Relaxed structures from a DFT study of Ca on Zr's site in ZrO2 (P21/c)

They can include metastable forms and reference structures, such as a clean host or a free molecule. Learned potentials proposed many of the starting structures, and made any amorphous part.

A periodic cell (CaO48Zr23, charge -2), relaxed in r2SCAN:
72
Lattice="6.0144 -5.2253 -5.2696 6.0144 5.2253 -5.2696 3.4302 0 10.5104" pbc="T T T"
O 8.492 0.833 -7.066
Zr 10.283 -0.203 -6.821
Zr 7.364 -2.846 -6.354
Zr 7.331 2.405 -6.373
O 9.103 -1.732 -6.141
O 10.937 1.239 -5.358
O 6.185 3.866 -5.266
O 6.266 -1.261 -5.161
O 11.425 -1.27 -5.156
O 8.115 -3.37 -4.495
O 8.081 1.768 -4.444
Zr 9.808 -2.393 -4.2
Zr 9.852 2.833 -4.163
Zr 6.915 0.218 -3.754
Zr 12.06 0.215 -3.741
O 8.674 -0.824 -3.474
O 5.334 1.306 -2.771
O 5.233 -3.817 -2.668
O 10.483 1.35 -2.743
O 5.864 -1.34 -2.536
O 10.969 -1.334 -2.522
O 5.732 3.79 -2.493
O 2.522 0.845 -1.823
O 7.661 0.869 -1.817
O 12.803 0.852 -1.816
O 7.712 -4.329 -1.686
Zr 4.261 -0.24 -1.55
Zr 9.397 -0.216 -1.537
Zr 14.568 -0.215 -1.547
Zr 6.483 -2.863 -1.117
Zr 6.463 2.386 -1.118
O 3.079 -1.767 -0.843
O 8.221 -1.731 -0.826
O 8.214 3.459 -0.835
O 4.91 1.256 -0.134
O 10.053 1.27 -0.124
O 5.402 -1.269 0.094
O 10.546 -1.262 0.101
O 7.227 1.748 0.824
O 12.371 1.766 0.818
O 7.212 -3.443 0.869
Zr 8.972 -2.397 1.088
Zr 8.966 2.834 1.079
Ca 0.896 0.167 1.524
Zr 6.047 0.21 1.522
Zr 11.205 0.222 1.514
O 12.941 -0.841 1.745
O 2.792 -0.894 1.845
O 7.808 -0.847 1.787
O 7.793 4.366 1.787
O 9.648 -3.896 2.47
O 4.495 1.353 2.503
O 9.617 1.356 2.499
O 10.11 -1.35 2.722
O 10.133 3.881 2.69
O 5.072 -1.355 2.751
O 6.812 0.873 3.442
Zr 3.372 -0.221 3.71
Zr 8.541 -0.229 3.72
Zr 5.616 2.395 4.14
Zr 5.634 -2.83 4.152
O 7.357 -1.737 4.424
O 7.304 3.503 4.413
O 9.122 -3.897 5.039
O 9.191 1.242 5.126
O 4.064 1.278 5.144
O 4.526 -1.267 5.354
O 6.382 1.741 6.065
Zr 8.112 2.839 6.332
Zr 8.149 -2.434 6.352
Zr 5.207 0.209 6.762
O 6.947 -0.88 7.043

A periodic cell (CaO48Zr23), relaxed in r2SCAN:
72
Lattice="6.0144 -5.2253 -5.2696 6.0144 5.2253 -5.2696 3.4302 0 10.5104" pbc="T T T"
O 8.455 0.779 -7.048
Zr 10.219 -0.245 -6.775
Zr 7.325 2.396 -6.39
O 9 -1.891 -5.933
O 10.938 1.246 -5.399
O 6.161 3.834 -5.282
O 6.31 -1.297 -5.174
O 11.381 -1.278 -5.129
O 8.066 1.791 -4.459
Zr 9.845 2.813 -4.211
Zr 9.882 -2.362 -4.065
Zr 6.913 0.232 -3.772
Zr 12.089 0.237 -3.784
O 8.705 -0.769 -3.513
O 7.941 -3.207 -3.116
O 5.32 1.318 -2.76
O 10.528 1.352 -2.773
O 5.219 -3.859 -2.665
O 5.811 -1.289 -2.566
O 10.975 -1.338 -2.528
O 5.705 3.809 -2.472
O 7.899 -4.159 -1.957
O 7.675 0.926 -1.858
O 12.887 0.916 -1.905
O 2.453 0.852 -1.762
Zr 4.214 -0.212 -1.551
Zr 9.393 -0.177 -1.558
Zr 14.581 -0.236 -1.57
Zr 6.445 -2.781 -1.215
Zr 6.45 2.388 -1.126
O 3.074 -1.786 -0.875
O 8.182 -1.663 -0.855
O 8.172 3.588 -0.852
O 10.078 1.284 -0.154
O 4.869 1.272 -0.106
O 5.412 -1.28 0.047
O 10.526 -1.267 0.075
O 7.282 -3.568 0.642
O 7.254 1.721 0.761
O 12.441 1.686 0.78
Zr 8.943 -2.399 0.998
Zr 8.967 2.84 1.052
Ca 0.855 0.062 1.497
Zr 6.074 0.205 1.477
Zr 11.204 0.217 1.491
O 7.77 -0.91 1.784
O 2.853 -0.843 1.783
O 7.767 4.306 1.815
O 12.866 -0.942 1.853
O 9.619 -3.886 2.407
O 4.546 1.337 2.503
O 9.623 1.352 2.466
O 5.104 -1.365 2.742
O 10.074 -1.343 2.661
O 10.121 3.881 2.674
O 6.844 0.897 3.404
Zr 3.531 -0.297 3.673
Zr 8.521 -0.217 3.706
Zr 10.678 -2.771 3.982
Zr 5.681 -2.86 4.142
Zr 5.637 2.393 4.151
O 7.386 -1.738 4.449
O 7.267 3.568 4.463
O 9.295 -3.894 5.046
O 4.079 1.239 5.098
O 9.18 1.223 5.123
O 4.56 -1.301 5.339
O 6.379 1.717 6.058
Zr 8.091 2.825 6.343
Zr 8.162 -2.428 6.361
Zr 5.196 0.192 6.751
O 6.919 -0.891 7.047

A periodic cell (CaO48Zr23, charge +2), relaxed in r2SCAN:
72
Lattice="6.0144 -5.2253 -5.2696 6.0144 5.2253 -5.2696 3.4302 0 10.5104" pbc="T T T"
O 8.476 0.81 -7.055
Zr 10.214 -0.253 -6.782
Zr 7.309 2.392 -6.388
O 9.003 -1.855 -5.92
O 10.882 1.259 -5.338
O 6.144 3.81 -5.287
O 6.302 -1.304 -5.168
O 11.425 -1.254 -5.163
O 8.076 1.734 -4.433
Zr 9.996 -2.369 -4.119
Zr 9.801 2.816 -4.148
Zr 6.875 0.201 -3.759
Zr 12.098 0.24 -3.769
O 8.063 -3.273 -3.474
O 8.666 -0.877 -3.448
O 5.329 1.293 -2.756
O 10.516 1.342 -2.746
O 5.261 -3.87 -2.615
O 5.808 -1.321 -2.551
O 10.997 -1.323 -2.54
O 5.694 3.792 -2.484
O 8.025 -3.774 -2.149
O 12.92 0.977 -1.95
O 7.706 0.918 -1.861
O 2.47 0.873 -1.752
Zr 14.578 -0.234 -1.567
Zr 4.2 -0.203 -1.542
Zr 9.423 -0.178 -1.54
Zr 6.307 -2.774 -1.108
Zr 6.475 2.393 -1.147
O 3.04 -1.755 -0.806
O 8.113 -1.642 -0.84
O 8.16 3.633 -0.848
O 4.897 1.283 -0.115
O 10.092 1.284 -0.142
O 5.371 -1.281 0.084
O 10.492 -1.284 0.071
O 7.336 -3.673 0.527
O 7.28 1.701 0.734
O 12.463 1.652 0.768
Zr 8.957 -2.44 1.007
Zr 8.976 2.834 1.062
Ca 0.794 0.047 1.48
Zr 6.097 0.21 1.482
Zr 11.199 0.208 1.497
O 7.737 -0.982 1.789
O 7.749 4.273 1.84
O 12.845 -0.97 1.875
O 2.772 -0.835 1.857
O 9.632 -3.897 2.411
O 4.584 1.341 2.491
O 9.623 1.34 2.47
O 10.07 -1.351 2.67
O 10.121 3.879 2.679
O 5.06 -1.349 2.753
O 6.879 0.922 3.378
Zr 3.539 -0.258 3.689
Zr 8.534 -0.218 3.713
Zr 10.678 -2.772 4.001
Zr 5.655 2.398 4.145
Zr 5.68 -2.849 4.153
O 7.359 -1.697 4.483
O 7.235 3.61 4.494
O 9.275 -3.891 5.047
O 9.184 1.211 5.131
O 4.076 1.256 5.086
O 4.548 -1.288 5.339
O 6.392 1.682 6.039
Zr 8.086 2.809 6.346
Zr 8.157 -2.441 6.362
Zr 5.196 0.183 6.757
O 6.9 -0.926 7.085

A periodic cell (CaO48Zr23, charge +1, atomic moments summing to 0.9 μB), relaxed in r2SCAN:
72
Lattice="6.0144 -5.2253 -5.2696 6.0144 5.2253 -5.2696 3.4302 0 10.5104" pbc="T T T"
O 8.435 0.791 -6.984
Zr 10.191 -0.254 -6.785
Zr 7.3 2.419 -6.354
O 9.018 -1.829 -5.959
O 10.891 1.258 -5.325
O 6.278 -1.31 -5.157
O 6.153 3.845 -5.245
O 11.443 -1.24 -5.148
O 8.051 1.893 -4.317
Zr 9.913 2.715 -4.252
Zr 10.012 -2.327 -4.156
Ca 6.679 -5.12 -3.678
Zr 6.928 0.184 -3.748
Zr 12.121 0.234 -3.709
O 8.651 -0.967 -3.455
O 5.354 1.262 -2.774
O 10.511 1.335 -2.745
O 5.149 -3.826 -2.621
O 5.865 -1.355 -2.55
O 11.023 -1.305 -2.523
O 5.663 3.746 -2.455
O 7.717 -4.323 -1.805
O 7.675 0.814 -1.821
O 2.516 0.88 -1.783
O 12.848 0.912 -1.822
Zr 4.274 -0.216 -1.535
Zr 9.406 -0.232 -1.532
Zr 14.572 -0.219 -1.534
Zr 6.485 -2.85 -1.14
Zr 6.527 2.362 -1.149
O 8.252 3.498 -0.959
O 3.065 -1.764 -0.805
O 8.232 -1.755 -0.833
O 4.979 1.286 -0.135
O 10.05 1.282 -0.137
O 5.423 -1.278 0.075
O 10.53 -1.254 0.111
O 7.214 -3.463 0.803
O 2.537 1.159 0.816
O 12.361 1.742 0.803
O 7.246 1.769 0.81
Zr 8.937 -2.38 1.076
Zr 8.979 2.827 1.073
O 2.943 -0.07 1.195
Zr 6.047 0.227 1.508
Zr 11.191 0.231 1.52
O 7.74 -0.876 1.806
O 12.88 -0.9 1.836
O 7.824 4.368 1.792
O 9.635 -3.887 2.47
O 9.605 1.358 2.493
O 4.52 1.415 2.556
O 10.066 -1.352 2.712
O 4.744 -1.321 2.664
O 10.136 3.88 2.716
O 6.787 0.863 3.444
Zr 8.502 -0.213 3.732
Zr 3.402 -0.097 3.817
Zr 10.695 -2.801 4.038
Zr 5.597 -2.817 4.149
Zr 5.642 2.42 4.176
O 7.309 -1.71 4.449
O 7.291 3.534 4.45
O 9.237 -3.882 5.083
O 9.207 1.216 5.141
O 4.048 1.283 5.176
O 4.535 -1.247 5.363
O 6.373 1.719 6.071
Zr 8.104 -2.42 6.367
Zr 8.091 2.791 6.357
Zr 5.209 0.196 6.803
O 6.935 -0.885 7.093

A periodic cell (CaO96Zr47, charge -2), relaxed in r2SCAN:
144
Lattice="-4.2916 10.4506 -5.2504 -4.2916 -10.4506 -5.2504 -6.8758 0 10.5295" pbc="T T T"
Ca -7.692 0.164 -8.98
O -8.873 -1.444 -7.72
O -6.927 -4.366 -7.061
O -6.894 0.885 -6.912
Zr -10.329 -0.213 -6.78
Zr -8.12 -2.848 -6.358
Zr -8.113 2.358 -6.355
O -6.382 -1.771 -6.068
O -6.378 3.491 -6.061
O -4.612 -9.122 -5.452
O -4.53 -3.956 -5.368
O -4.511 1.271 -5.354
O -4.539 6.455 -5.37
O -9.693 1.25 -5.316
O -9.2 -1.277 -5.115
O -7.363 -3.492 -4.416
O -7.386 1.775 -4.373
O -7.368 6.962 -4.432
Zr -5.628 -2.397 -4.157
Zr -5.626 2.822 -4.153
Zr -5.624 8.056 -4.161
Zr -5.59 -7.662 -4.142
Zr -10.773 -2.398 -4.141
Zr -8.527 -5.024 -3.719
Zr -3.384 -5.008 -3.73
Zr -8.547 0.218 -3.712
Zr -3.39 0.216 -3.732
Zr -8.535 5.438 -3.729
Zr -3.386 5.436 -3.736
O -6.797 -6.111 -3.44
O -11.946 -0.872 -3.43
O -6.81 -0.868 -3.446
O -6.803 4.357 -3.441
O -4.969 6.521 -2.755
O -10.108 -3.889 -2.734
O -4.969 -3.884 -2.744
O -10.121 1.342 -2.71
O -4.976 1.334 -2.74
O -5.082 -9.044 -2.643
O -4.447 -6.558 -2.517
O -9.633 -1.354 -2.494
O -4.491 -1.351 -2.517
O -9.622 3.874 -2.506
O -4.481 3.859 -2.512
O -7.785 -4.374 -1.795
O -2.637 -4.352 -1.806
O -7.8 0.849 -1.778
O -12.938 0.851 -1.786
O -2.652 0.859 -1.812
O -7.789 6.085 -1.796
Zr -6.043 -5.463 -1.529
Zr -11.211 -0.231 -1.496
Zr -6.055 -0.223 -1.522
Zr -6.05 4.998 -1.527
Zr -8.968 -2.847 -1.093
Zr -3.827 -2.836 -1.105
Zr -8.974 2.389 -1.083
Zr -3.811 2.385 -1.098
Zr -8.959 7.619 -1.088
O -7.23 -6.984 -0.815
O -12.381 -1.764 -0.808
O -7.234 -1.759 -0.82
O -2.152 -1.717 -0.824
O -7.232 3.467 -0.818
O -2.104 3.496 -0.819
O -7.24 8.702 -0.802
O -10.523 -3.985 -0.106
O -5.404 -3.967 -0.113
O -10.539 1.257 -0.092
O -5.4 1.262 -0.112
O -10.539 6.496 -0.095
O -5.395 6.484 -0.112
O -10.054 -6.508 0.133
O -4.916 -6.497 0.118
O -10.047 -1.28 0.127
O -4.924 -1.272 0.117
O -10.041 3.961 0.123
O -4.914 3.952 0.117
O -8.216 -8.704 0.838
O -13.376 -3.487 0.843
O -8.219 -3.483 0.835
O -8.218 1.74 0.838
O -3.082 1.752 0.831
O -13.354 1.873 0.803
O -8.216 6.961 0.838
Zr -6.477 -7.626 1.114
Zr -11.622 -2.395 1.138
Zr -6.484 -2.4 1.11
Zr -11.659 2.825 1.103
Zr -6.484 2.825 1.108
Zr -9.397 -5.019 1.544
Zr -4.247 0.214 1.526
Zr -9.403 5.436 1.548
Zr -9.408 0.209 1.552
O -7.649 -6.083 1.801
O -7.649 -0.862 1.808
O -2.53 -0.865 1.795
O -12.792 4.401 1.813
O -7.661 4.35 1.814
O -12.662 -0.904 1.872
O -10.97 -3.892 2.536
O -5.812 -3.883 2.517
O -10.957 1.349 2.541
O -5.828 1.343 2.516
O -10.97 6.577 2.535
O -5.338 -1.354 2.746
O -5.338 3.871 2.75
O -10.476 9.107 2.731
O -10.488 -6.574 2.762
O -10.387 -1.36 2.781
O -10.486 3.885 2.77
O -8.635 -4.352 3.457
O -3.53 0.836 3.468
O -8.63 0.871 3.465
O -8.647 6.076 3.467
Zr -6.899 -5.44 3.737
Zr -12.089 -0.225 3.737
Zr -6.906 -0.223 3.738
Zr -6.916 4.998 3.741
Zr -12.068 -5.455 3.756
Zr -12.072 4.993 3.751
Zr -9.822 -8.071 4.2
Zr -9.823 -2.833 4.172
Zr -9.832 2.387 4.172
Zr -4.672 2.384 4.158
Zr -9.847 7.625 4.176
O -8.066 -6.953 4.402
O -8.077 -1.748 4.451
O -8.087 3.471 4.451
O -6.244 1.263 5.145
O -11.003 9.078 5.282
O -10.926 -6.477 5.384
O -10.929 -1.272 5.391
O -5.757 -1.269 5.373
O -10.911 3.941 5.393
O -9.077 -3.471 6.098
O -9.064 1.734 6.096
Zr -7.338 -2.388 6.373
Zr -7.335 2.824 6.379
Zr -5.103 0.214 6.789
O -8.528 -0.87 7.077
O -8.524 4.345 7.08
O -6.67 1.331 7.759
Zr -7.768 -0.221 9.012

A periodic cell (CaO96Zr47), relaxed in r2SCAN:
144
Lattice="-4.2916 10.4506 -5.2504 -4.2916 -10.4506 -5.2504 -6.8758 0 10.5295" pbc="T T T"
Ca -7.718 0.076 -9.004
O -8.874 -1.425 -7.718
O -6.692 1.08 -7.173
O -6.93 -4.33 -7.064
Zr -10.352 -0.205 -6.768
Zr -8.143 -2.828 -6.355
Zr -8.141 2.461 -6.399
O -6.419 -1.643 -6.075
O -6.413 3.561 -6.033
O -4.448 -9.108 -5.427
O -4.541 -3.959 -5.366
O -4.504 1.233 -5.361
O -4.548 6.454 -5.358
O -9.692 1.276 -5.323
O -9.213 -1.261 -5.112
O -7.314 1.658 -4.544
O -7.353 -3.483 -4.443
O -7.38 6.937 -4.431
Zr -5.641 -2.378 -4.15
Zr -5.635 2.816 -4.165
Zr -5.656 8.046 -4.151
Zr -5.594 -7.648 -4.129
Zr -10.785 -2.377 -4.132
Zr -8.537 -5.007 -3.73
Zr -3.392 -4.987 -3.727
Zr -8.549 0.225 -3.723
Zr -3.389 0.212 -3.714
Zr -8.555 5.43 -3.702
Zr -3.406 5.437 -3.739
O -6.817 -6.113 -3.44
O -6.832 -0.888 -3.416
O -11.964 -0.848 -3.407
O -6.848 4.293 -3.407
O -10.119 -3.881 -2.738
O -4.982 -3.853 -2.739
O -10.13 1.338 -2.697
O -4.965 1.34 -2.738
O -4.982 6.525 -2.746
O -5.051 -9.044 -2.636
O -4.496 -6.495 -2.515
O -9.646 -1.34 -2.492
O -4.497 -1.33 -2.516
O -9.66 3.864 -2.468
O -4.482 3.871 -2.513
O -7.798 -4.346 -1.812
O -2.645 -4.332 -1.815
O -7.782 0.9 -1.818
O -2.622 0.884 -1.815
O -7.789 6.091 -1.798
O -13.002 0.855 -1.685
Zr -6.081 -5.433 -1.521
Zr -11.23 -0.215 -1.481
Zr -6.063 -0.219 -1.514
Zr -6.057 4.991 -1.521
Zr -8.977 -2.82 -1.098
Zr -3.846 -2.827 -1.099
Zr -8.981 2.382 -1.066
Zr -3.807 2.393 -1.101
Zr -8.973 7.605 -1.085
O -7.256 -6.948 -0.777
O -12.385 -1.772 -0.815
O -7.247 -1.741 -0.798
O -2.174 -1.703 -0.812
O -7.26 3.486 -0.789
O -2.075 3.492 -0.817
O -7.259 8.713 -0.788
O -12.459 3.347 -0.63
O -10.525 -3.968 -0.114
O -5.418 -3.969 -0.097
O -5.387 1.273 -0.111
O -10.548 6.468 -0.086
O -5.402 6.496 -0.11
O -10.587 1.273 -0.047
O -10.061 -6.49 0.125
O -4.912 -6.51 0.122
O -10.051 -1.271 0.126
O -4.929 -1.271 0.123
O -4.914 3.957 0.114
O -10.083 3.942 0.173
O -8.214 -3.5 0.846
O -8.216 1.727 0.833
O -3.046 1.73 0.814
O -8.227 6.976 0.848
O -8.228 -8.71 0.856
O -13.393 -3.467 0.851
Zr -6.491 -7.641 1.124
Zr -11.629 -2.411 1.115
Zr -6.478 -2.412 1.123
Zr -6.48 2.83 1.111
Zr -11.585 2.854 1.254
Zr -9.395 -5.008 1.53
Zr -9.372 0.195 1.541
Zr -4.248 0.218 1.527
Zr -9.389 5.46 1.559
O -7.64 -0.872 1.815
O -2.537 -0.869 1.813
O -12.6 -0.845 1.833
O -12.768 4.448 1.796
O -7.668 4.352 1.817
O -7.713 -6.165 1.902
O -13.518 2.026 2.21
O -10.96 -3.895 2.531
O -5.854 -3.922 2.546
O -5.829 1.34 2.514
O -10.966 6.585 2.546
O -10.904 1.333 2.564
O -10.529 -6.561 2.723
O -5.331 -1.372 2.749
O -5.338 3.877 2.743
O -10.483 9.117 2.736
O -10.366 -1.38 2.794
O -10.493 3.875 2.781
O -8.667 -4.434 3.506
O -8.623 0.848 3.479
O -3.527 0.862 3.463
O -8.653 6.071 3.476
Zr -11.93 -0.301 3.73
Zr -6.894 -0.229 3.741
Zr -6.908 5.013 3.731
Zr -6.948 -5.504 3.798
Zr -12.105 -5.421 3.753
Zr -12.088 5.029 3.764
Zr -9.933 -7.997 4.044
Zr -9.794 -2.867 4.189
Zr -9.815 2.373 4.194
Zr -4.683 2.392 4.161
Zr -9.852 7.628 4.179
O -8.059 -1.78 4.444
O -8.089 3.473 4.437
O -6.246 1.265 5.14
O -11.032 9.061 5.274
O -10.89 -6.499 5.388
O -10.902 -1.304 5.392
O -5.76 -1.269 5.383
O -10.927 3.926 5.391
O -9.083 -3.461 6.109
O -9.073 1.734 6.094
Zr -7.363 2.839 6.339
Zr -7.335 -2.393 6.377
Zr -5.116 0.206 6.791
O -8.527 -0.877 7.089
O -8.541 4.363 7.072
O -6.696 1.349 7.729
Zr -7.774 -0.236 9.008

A periodic cell (CaO96Zr47, charge +1, atomic moments summing to 0.9 μB), relaxed in r2SCAN:
144
Lattice="-4.2916 10.4506 -5.2504 -4.2916 -10.4506 -5.2504 -6.8758 0 10.5295" pbc="T T T"
Ca -7.909 0.112 -8.928
O -8.92 -1.46 -7.705
O -6.949 -4.387 -7.048
O -6.872 0.913 -7.031
Zr -10.384 -0.221 -6.756
Zr -8.132 -2.842 -6.361
Zr -8.131 2.372 -6.346
O -6.373 -1.725 -6.185
O -6.395 3.5 -6.028
O -4.492 -9.106 -5.431
O -4.545 -3.965 -5.391
O -4.522 6.447 -5.359
O -9.699 1.247 -5.315
O -4.521 1.272 -5.316
O -9.211 -1.276 -5.12
O -7.359 -3.468 -4.437
O -7.368 1.74 -4.412
O -7.386 6.931 -4.444
Zr -5.628 -2.403 -4.169
Zr -5.675 8.027 -4.154
Zr -5.621 -7.643 -4.136
Zr -10.776 -2.389 -4.141
Zr -5.646 2.842 -4.126
Zr -8.531 -5.012 -3.732
Zr -3.39 -5.032 -3.733
Zr -8.543 0.205 -3.725
Zr -3.38 0.213 -3.697
Zr -8.567 5.424 -3.711
Zr -3.398 5.442 -3.729
O -6.799 -6.097 -3.454
O -6.793 -0.869 -3.475
O -11.96 -0.864 -3.413
O -6.835 4.341 -3.413
O -4.964 -3.886 -2.763
O -10.112 -3.885 -2.727
O -10.12 1.329 -2.715
O -4.964 1.342 -2.723
O -4.98 6.516 -2.749
O -5.117 -9.029 -2.629
O -4.461 -6.556 -2.513
O -4.489 -1.354 -2.524
O -9.637 -1.347 -2.505
O -9.656 3.861 -2.486
O -4.477 3.88 -2.518
O -7.787 -4.371 -1.81
O -2.621 -4.359 -1.839
O -7.785 0.847 -1.796
O -12.953 0.885 -1.779
O -2.635 0.867 -1.801
O -7.807 6.089 -1.79
Zr -6.056 -5.466 -1.526
Zr -11.198 -0.2 -1.511
Zr -6.042 -0.222 -1.528
Zr -6.057 5.011 -1.517
Zr -8.938 -2.825 -1.123
Zr -3.837 -2.849 -1.116
Zr -8.933 2.377 -1.105
Zr -3.822 2.395 -1.095
Zr -8.989 7.609 -1.093
O -7.25 -6.974 -0.801
O -7.228 -1.76 -0.831
O -12.4 -1.739 -0.79
O -2.165 -1.731 -0.827
O -7.226 3.471 -0.804
O -2.08 3.477 -0.838
O -7.278 8.706 -0.79
O -12.432 3.418 -0.686
O -5.419 -3.975 -0.113
O -10.562 -3.94 -0.1
O -10.486 1.287 -0.1
O -5.4 1.262 -0.109
O -10.56 6.482 -0.094
O -5.404 6.493 -0.105
O -10.064 -6.473 0.111
O -4.924 -6.51 0.126
O -10.034 -1.279 0.102
O -4.929 -1.279 0.113
O -10.032 3.98 0.139
O -4.905 3.957 0.112
O -8.235 -8.712 0.836
O -8.228 -3.505 0.817
O -12.928 1.197 0.848
O -3.079 1.746 0.823
O -8.233 6.993 0.849
O -8.222 1.745 0.858
O -13.424 -3.315 0.953
Zr -11.555 -2.516 1.02
Zr -6.486 -7.65 1.113
Zr -6.487 -2.412 1.105
Zr -6.478 2.826 1.112
Zr -11.474 2.894 1.149
O -12.513 -0.041 1.193
Zr -9.371 -5.03 1.538
Zr -9.409 0.215 1.537
Zr -4.262 0.21 1.521
Zr -9.382 5.491 1.568
O -7.713 -0.904 1.816
O -2.54 -0.863 1.794
O -7.663 4.373 1.818
O -7.696 -6.151 1.874
O -12.854 4.217 1.861
O -10.948 -3.912 2.51
O -5.86 -3.913 2.527
O -5.856 1.333 2.513
O -10.993 6.577 2.536
O -10.939 1.408 2.591
O -10.512 -6.593 2.729
O -5.369 -1.37 2.734
O -10.745 -1.341 2.681
O -5.336 3.871 2.733
O -10.489 9.108 2.735
O -10.455 3.921 2.77
O -8.668 -4.384 3.476
O -8.682 0.823 3.479
O -3.558 0.833 3.468
O -8.649 6.105 3.509
Zr -12.101 -5.448 3.745
Zr -6.928 -0.228 3.732
Zr -6.912 5.001 3.711
Zr -6.941 -5.47 3.761
Zr -12.084 4.981 3.765
Zr -12.068 -0.108 3.855
Zr -9.906 -8.034 4.063
Zr -9.865 -2.837 4.157
Zr -9.811 2.407 4.194
Zr -4.686 2.385 4.152
Zr -9.891 7.652 4.177
O -8.144 -1.753 4.432
O -8.075 3.458 4.416
O -6.263 1.266 5.135
O -11.042 9.076 5.288
O -10.894 -6.514 5.378
O -10.926 -1.264 5.384
O -5.807 -1.275 5.363
O -10.92 3.935 5.394
O -9.09 -3.515 6.06
O -9.075 1.746 6.099
Zr -7.348 2.828 6.339
Zr -7.367 -2.406 6.358
Zr -5.116 0.2 6.772
O -8.508 4.4 7.032
O -8.538 -0.887 7.088
O -6.69 1.334 7.736
Zr -7.784 -0.236 9.011

A periodic cell (CaO48Zr23, charge +1, net moment 1 μB), relaxed in HSE06:
72
Lattice="6.0144 -5.2253 -5.2696 6.0144 5.2253 -5.2696 3.4302 0 10.5104" pbc="T T T"
O 8.46 0.818 -7.033
Zr 10.182 -0.261 -6.799
Zr 7.311 2.416 -6.354
O 9.008 -1.815 -5.951
O 10.915 1.252 -5.337
O 6.258 -1.313 -5.154
O 6.149 3.834 -5.232
O 11.423 -1.241 -5.14
O 8.088 1.836 -4.371
Zr 9.934 2.686 -4.277
Zr 10.003 -2.318 -4.146
Ca 6.669 -5.122 -3.677
Zr 6.925 0.182 -3.745
Zr 12.134 0.229 -3.705
O 8.648 -0.964 -3.434
O 5.362 1.261 -2.772
O 10.54 1.326 -2.752
O 5.171 -3.829 -2.628
O 5.857 -1.353 -2.548
O 11.012 -1.306 -2.515
O 5.659 3.744 -2.451
O 7.7 0.858 -1.852
O 7.737 -4.31 -1.805
O 2.521 0.893 -1.81
O 12.863 0.919 -1.836
Zr 4.265 -0.232 -1.54
Zr 9.404 -0.231 -1.534
Zr 14.57 -0.229 -1.53
Zr 6.495 -2.858 -1.142
Zr 6.521 2.355 -1.137
O 8.218 3.527 -0.907
O 3.064 -1.76 -0.793
O 8.21 -1.723 -0.812
O 4.976 1.278 -0.13
O 10.065 1.287 -0.146
O 5.411 -1.287 0.081
O 10.516 -1.251 0.117
O 7.232 -3.485 0.788
O 7.258 1.738 0.791
O 12.383 1.715 0.77
O 2.515 1.217 0.865
Zr 8.929 -2.371 1.074
Zr 8.973 2.826 1.075
O 2.903 0.014 1.172
Zr 6.041 0.229 1.512
Zr 11.2 0.236 1.516
O 7.72 -0.896 1.829
O 12.875 -0.918 1.842
O 7.807 4.336 1.828
O 9.643 -3.878 2.468
O 9.617 1.358 2.484
O 4.534 1.414 2.554
O 4.703 -1.325 2.662
O 10.053 -1.347 2.718
O 10.123 3.887 2.728
O 6.803 0.885 3.42
Zr 8.494 -0.213 3.731
Zr 3.401 -0.102 3.84
Zr 10.69 -2.797 4.032
Zr 5.609 -2.826 4.151
Zr 5.646 2.417 4.178
O 7.298 -1.694 4.463
O 7.286 3.538 4.468
O 9.245 -3.883 5.071
O 9.224 1.214 5.14
O 4.063 1.286 5.176
O 4.522 -1.251 5.372
O 6.395 1.69 6.047
Zr 8.104 -2.418 6.364
Zr 8.087 2.784 6.356
Zr 5.213 0.2 6.813
O 6.918 -0.912 7.113

A periodic cell (CaO48Zr23), relaxed in HSE06:
72
Lattice="6.0144 -5.2253 -5.2696 6.0144 5.2253 -5.2696 3.4302 0 10.5104" pbc="T T T"
O 8.467 0.792 -7.062
Zr 10.216 -0.242 -6.781
Zr 7.325 2.394 -6.387
O 8.986 -1.892 -5.913
O 10.946 1.245 -5.401
O 6.14 3.818 -5.287
O 6.299 -1.301 -5.166
O 11.37 -1.274 -5.121
O 8.071 1.782 -4.476
Zr 9.841 2.813 -4.212
Zr 9.884 -2.347 -4.065
Zr 6.921 0.232 -3.771
Zr 12.095 0.245 -3.782
O 8.709 -0.763 -3.495
O 7.941 -3.227 -3.127
O 5.333 1.314 -2.77
O 10.543 1.354 -2.776
O 5.226 -3.851 -2.66
O 5.803 -1.293 -2.558
O 10.962 -1.338 -2.523
O 5.688 3.8 -2.461
O 7.908 -4.135 -1.984
O 7.682 0.939 -1.871
O 12.897 0.93 -1.92
O 2.465 0.866 -1.776
Zr 4.21 -0.213 -1.556
Zr 9.387 -0.173 -1.558
Zr 14.573 -0.244 -1.575
Zr 6.445 -2.781 -1.209
Zr 6.453 2.384 -1.126
O 3.061 -1.768 -0.856
O 8.173 -1.652 -0.841
O 8.165 3.599 -0.839
O 10.093 1.285 -0.162
O 4.882 1.27 -0.115
O 5.402 -1.284 0.054
O 10.512 -1.269 0.085
O 7.289 -3.573 0.632
O 7.265 1.712 0.743
O 12.453 1.668 0.763
Zr 8.937 -2.396 0.994
Zr 8.963 2.842 1.047
Ca 0.856 0.056 1.492
Zr 6.082 0.209 1.478
Zr 11.209 0.218 1.495
O 2.856 -0.876 1.808
O 7.763 -0.92 1.797
O 7.756 4.292 1.83
O 12.854 -0.958 1.87
O 9.634 -3.881 2.399
O 4.562 1.341 2.49
O 9.636 1.353 2.458
O 10.066 -1.344 2.677
O 10.109 3.886 2.676
O 5.099 -1.356 2.757
O 6.857 0.911 3.388
Zr 3.529 -0.301 3.669
Zr 8.515 -0.216 3.707
Zr 10.679 -2.773 3.983
Zr 5.69 -2.859 4.143
Zr 5.639 2.391 4.152
O 7.379 -1.724 4.466
O 7.25 3.578 4.478
O 9.306 -3.893 5.033
O 4.092 1.241 5.088
O 9.193 1.216 5.114
O 4.546 -1.299 5.343
O 6.388 1.7 6.041
Zr 8.081 2.82 6.341
Zr 8.16 -2.426 6.36
Zr 5.199 0.193 6.754
O 6.907 -0.905 7.065
